Relaxed structures: FeNi3B4

In FeNi3B4, every Ni atom was replaced by Co, Pd or Pt. Each began in the structure of FeNi3B4, and the atoms and the lattice relaxed within its symmetry.

FePt3B4 (Cm), held on the lattice of FeNi3B4, relaxed in PBEsol (VASP):
{"group": "Cm", "cell": {"a": 5.77, "b": 5.96, "c": 3.901, "beta": 111.68}, "sites": [["B", "2a", 0.0787, 0, 0.8464], ["B", "2a", 0.1104, 0.5, 0.8961], ["B", "4b", 0.1577, 0.2469, 0.1383], ["Fe", "2a", 0.4495, 0.5, 0.2754], ["Pt", "2a", 0.4471, 0, 0.3023], ["Pt", "4b", 0.2995, 0.2509, 0.7016]]}
